Relaxed structures: La2IrPd

Films of La2IrPd with (110) faces were cut to different thicknesses. Each has the bulk's composition, and bare surfaces. The in-plane lattice was held at the bulk's, and all atoms relaxed.

La2IrPd (Fm-3m), relaxed in r2SCAN:
{"group": "Fm-3m", "cell": {"a": 7.236}, "sites": [["Ir", "4a", 0, 0, 0], ["La", "8c", 0.25, 0.25, 0.25], ["Pd", "4b", 0, 0, 0.5]]}

La2IrPd (Fm-3m), relaxed in PBEsol:
{"group": "Fm-3m", "cell": {"a": 7.138}, "sites": [["Ir", "4a", 0, 0, 0], ["La", "8c", 0.25, 0.25, 0.25], ["Pd", "4b", 0, 0, 0.5]]}

The (110) surface of La2IrPd (Fm-3m), 5.0 Å film, relaxed in r2SCAN:
8
Lattice="5.1167 0 0 0 7.2361 0 0 0 15.5239" pbc="T T F"
La 0 1.825 6.407
La 0 5.411 6.407
Pd 2.558 0 6.785
Ir 2.558 3.618 7.055
Ir 0 0 8.469
Pd 0 3.618 8.739
La 2.558 1.793 9.117
La 2.558 5.443 9.117

The (110) surface of La2IrPd (Fm-3m), 5.0 Å film, relaxed in PBEsol:
8
Lattice="5.0477 0 0 0 7.1385 0 0 0 15.5239" pbc="T T F"
La 0 1.803 6.41
La 0 5.336 6.41
Pd 2.524 0 6.817
Ir 2.524 3.569 7.036
Ir 0 0 8.488
Pd 0 3.569 8.707
La 2.524 1.767 9.114
La 2.524 5.372 9.114

The (110) surface of La2IrPd (Fm-3m), 7.6 Å film, relaxed in r2SCAN:
12
Lattice="5.1167 0 0 0 7.2361 0 0 0 18.0478" pbc="T T F"
La 0 1.837 6.451
La 0 5.399 6.451
Pd 2.558 0 6.626
Ir 2.558 3.618 6.785
Ir 0 0 9.024
La 2.558 1.808 9.024
Pd 0 3.618 9.024
La 2.558 5.429 9.024
Ir 2.558 3.618 11.263
Pd 2.558 0 11.422
La 0 1.837 11.597
La 0 5.399 11.597

The (110) surface of La2IrPd (Fm-3m), 7.6 Å film, relaxed in PBEsol:
12
Lattice="5.0477 0 0 0 7.1385 0 0 0 18.0478" pbc="T T F"
La 0 1.81 6.48
La 0 5.328 6.48
Pd 2.524 0 6.661
Ir 2.524 3.569 6.806
Ir 0 0 9.024
La 2.524 1.778 9.024
Pd 0 3.569 9.024
La 2.524 5.36 9.024
Ir 2.524 3.569 11.242
Pd 2.524 0 11.387
La 0 1.81 11.568
La 0 5.328 11.568

The (110) surface of La2IrPd (Fm-3m), 10.1 Å film, relaxed in r2SCAN:
16
Lattice="5.1167 0 0 0 7.2361 0 0 0 20.5718" pbc="T T F"
La 0 1.827 6.369
La 0 5.409 6.369
Pd 2.558 0 6.68
Ir 2.558 3.618 6.903
Ir 0 0 8.604
Pd 0 3.618 8.744
La 2.558 1.804 9.048
La 2.558 5.432 9.048
La 0 1.814 11.524
La 0 5.422 11.524
Pd 2.558 0 11.828
Ir 2.558 3.618 11.968
Ir 0 0 13.668
Pd 0 3.618 13.891
La 2.558 1.791 14.203
La 2.558 5.445 14.203

The (110) surface of La2IrPd (Fm-3m), 10.1 Å film, relaxed in PBEsol:
16
Lattice="5.0477 0 0 0 7.1385 0 0 0 20.5718" pbc="T T F"
La 0 1.803 6.405
La 0 5.335 6.405
Pd 2.524 0 6.761
Ir 2.524 3.569 6.937
Ir 0 0 8.636
Pd 0 3.569 8.732
La 2.524 1.779 9.095
La 2.524 5.359 9.095
La 0 1.79 11.477
La 0 5.348 11.477
Pd 2.524 0 11.84
Ir 2.524 3.569 11.936
Ir 0 0 13.635
Pd 0 3.569 13.811
La 2.524 1.766 14.166
La 2.524 5.373 14.166
